Relaxed structures: Li3VS2Se2

In Li3VS2Se2, a fraction x of the Li atoms was replaced by Na. Every composition used one cell of 8 atoms with 3 of these sites, and the atoms and the lattice relaxed.

Li3VS2Se2 (Cmm2), relaxed in PBEsol (our DFT code):
{"group": "Cmm2", "cell": {"a": 8.238, "b": 8.698, "c": 5.995}, "sites": [["Li", "2a", 0, 0, 0.0019], ["Li", "4c", 0.25, 0.25, 0.5196], ["S", "4e", 0, 0.2004, 0.7187], ["Se", "4d", 0.2265, 0, 0.2934], ["V", "2a", 0, 0, 0.5103]]}

Li3VS2Se2 (Cmm2), relaxed in vdW-DF2 (VASP):
{"group": "Cmm2", "cell": {"a": 8.291, "b": 8.896, "c": 6.076}, "sites": [["Li", "2a", 0, 0, 0.0001], ["Li", "4c", 0.25, 0.25, 0.522], ["S", "4e", 0, 0.2003, 0.7203], ["Se", "4d", 0.2312, 0, 0.2906], ["V", "2a", 0, 0, 0.5095]]}

Li3VS2Se2 (Cmm2), relaxed in r2SCAN+D3(BJ)-ATM (our DFT code):
{"group": "Cmm2", "cell": {"a": 8.154, "b": 8.698, "c": 5.961}, "sites": [["Li", "2a", 0, 0, 0.0031], ["Li", "4c", 0.25, 0.25, 0.5173], ["S", "4e", 0, 0.2008, 0.7209], ["Se", "4d", 0.2294, 0, 0.2924], ["V", "2a", 0, 0, 0.5112]]}

NaLi2VS2Se2 (Cmm2), relaxed in PBEsol (our DFT code):
{"group": "Cmm2", "cell": {"a": 8.201, "b": 8.767, "c": 6.888}, "sites": [["Li", "4c", 0.25, 0.25, 0.5157], ["Na", "2a", 0, 0, 0.0039], ["S", "4e", 0, 0.2011, 0.689], ["Se", "4d", 0.2299, 0, 0.3254], ["V", "2a", 0, 0, 0.5114]]}

NaLi2VS2Se2 (Cmm2), relaxed in vdW-DF2 (VASP):
{"group": "Cmm2", "cell": {"a": 8.294, "b": 8.967, "c": 6.904}, "sites": [["Li", "4c", 0.25, 0.25, 0.5182], ["Na", "2a", 0, 0, 0.0027], ["S", "4e", 0, 0.2014, 0.6918], ["Se", "4d", 0.2337, 0, 0.321], ["V", "2a", 0, 0, 0.5107]]}

NaLi2VS2Se2 (Cmm2), relaxed in r2SCAN+D3(BJ)-ATM (our DFT code):
{"group": "Cmm2", "cell": {"a": 8.142, "b": 8.768, "c": 6.828}, "sites": [["Li", "4c", 0.25, 0.25, 0.5142], ["Na", "2a", 0, 0, 0.0047], ["S", "4e", 0, 0.2013, 0.6915], ["Se", "4d", 0.2319, 0, 0.3236], ["V", "2a", 0, 0, 0.512]]}

Na2LiVS2Se2 (P2), relaxed in PBEsol (our DFT code):
{"group": "P2", "cell": {"a": 6.01, "b": 6.9, "c": 6.895, "beta": 94.59}, "sites": [["Li", "1c", 0.5, 0.5177, 0], ["Na", "1a", 0, 0.0049, 0], ["Na", "1b", 0, 0.508, 0.5], ["S", "2e", 0.1993, 0.6916, 0.8273], ["Se", "2e", 0.2355, 0.3245, 0.1965], ["V", "1a", 0, 0.5127, 0]]}

Na2LiVS2Se2 (P2), relaxed in vdW-DF2 (VASP):
{"group": "P2", "cell": {"a": 6.125, "b": 6.93, "c": 6.928, "beta": 95.98}, "sites": [["Li", "1c", 0.5, 0.5187, 0], ["Na", "1a", 0, 0.0047, 0], ["Na", "1b", 0, 0.5064, 0.5], ["S", "2e", 0.1985, 0.6953, 0.8264], ["Se", "2e", 0.2411, 0.321, 0.204], ["V", "1a", 0, 0.5132, 0]]}

Na2LiVS2Se2 (P2), relaxed in r2SCAN+D3(BJ)-ATM (our DFT code):
{"group": "P2", "cell": {"a": 5.991, "b": 6.845, "c": 6.84, "beta": 96.01}, "sites": [["Li", "1c", 0.5, 0.5147, 0], ["Na", "1a", 0, 0.0067, 0], ["Na", "1b", 0, 0.5023, 0.5], ["S", "2e", 0.1973, 0.6949, 0.8272], ["Se", "2e", 0.2401, 0.3239, 0.2014], ["V", "1a", 0, 0.5143, 0]]}

Na3VS2Se2 (Cmm2), relaxed in PBEsol (our DFT code):
{"group": "Cmm2", "cell": {"a": 9.482, "b": 10.039, "c": 6.908}, "sites": [["Na", "2a", 0, 0, 0.0038], ["Na", "4c", 0.25, 0.25, 0.5163], ["S", "4e", 0, 0.1744, 0.692], ["Se", "4d", 0.1976, 0, 0.3215], ["V", "2a", 0, 0, 0.5119]]}

Na3VS2Se2 (Cmm2), relaxed in vdW-DF2 (VASP):
{"group": "Cmm2", "cell": {"a": 9.435, "b": 10.218, "c": 6.955}, "sites": [["Na", "2a", 0, 0, 0.0038], ["Na", "4c", 0.25, 0.25, 0.5155], ["S", "4e", 0, 0.1754, 0.6958], ["Se", "4d", 0.2045, 0, 0.3183], ["V", "2a", 0, 0, 0.5126]]}

Na3VS2Se2 (Cmm2), relaxed in r2SCAN+D3(BJ)-ATM (our DFT code):
{"group": "Cmm2", "cell": {"a": 9.363, "b": 10.021, "c": 6.86}, "sites": [["Na", "2a", 0, 0, 0.0048], ["Na", "4c", 0.25, 0.25, 0.5145], ["S", "4e", 0, 0.175, 0.6943], ["Se", "4d", 0.2007, 0, 0.3204], ["V", "2a", 0, 0, 0.5125]]}
